Tetragonal MnCd2S3 from first principles

MnCd2S3 was modelled from MnHg2S3 (I-4m2; itself made from HgS by substitution) by replacing Hg by Cd.

How was it computed?
The DFT code relaxed the cell in PBEsol, with the DFT code's soft PAW datasets, plane waves to 420 eV, Gaussian smearing of 0.02 eV. That geometry also served for the hybrid HSE06. A copy was also relaxed with the machine-learned potential MACE-MPA-0.

Computing times, on virtual CPUs of a shared Intel Xeon (Granite Rapids) server
Method | k-points | One run
PBEsol | 5×5×5 | 2.8 min on 4 CPUs
r2SCAN+rVV10 | 5×5×5 | 4.9 min on 2 CPUs
HSE06 | 3×3×3 | 2.9 min on 8 CPUs
MACE-MPA-0 | n/a | under 1 s on 1 CPU
One run is the wall time to compute the 12-atom cell from scratch, at fixed geometry with those k-points, plus any analysis of its bands, orbitals and charges, which differs between methods.

The HSE06 k-mesh misses a band edge, which was reached by a step of 0.10 eV along the PBEsol bands. The formation energy's elemental references include antiferromagnetic fcc Mn and the S8 molecule. Bulk MnCd2S3 was computed with one antiparallel order, which can lower its symmetry. At its relaxed geometry under PBEsol, the parallel order ends about 215 meV per magnetic atom higher, and no other order was tried.

Where are the atoms?
{"space_group": "I-4m2 (No. 119)", "abc_angstrom": [4.015, 4.015, 17.056], "angles": [90, 90, 90], "sites": [["S", "4f", 0, 0.5, 0.0724], ["S", "2d", 0.5, 0, 0.25], ["Mn", "2b", 0, 0, 0.5], ["Cd", "4e", 0, 0, 0.1615]]}

Mn has 4 S at 2.36 Å; Cd has 4 S at 2.51 to 2.52 Å.

What is known of its stability?
At 0 K, MACE-MPA-0 finds no imaginary vibration in a supercell of 24 atoms.

What does the calculation predict?
Band gap (eV): PBEsol gives 0.95, HSE06 gives 2.54
Formation energy (eV/atom): PBEsol gives −0.598, MACE-MPA-0 gives −0.627
Volume per atom (Å³): PBEsol gives 22.91, MACE-MPA-0 gives 24.74
Bulk modulus (GPa): MACE-MPA-0 gives 52
Harmonic-mean electron mass (m_e): PBEsol gives 0.249

In PBEsol the gap is indirect; the valence edge is mainly S p and Mn d; the conduction edge is mainly Cd s and S s.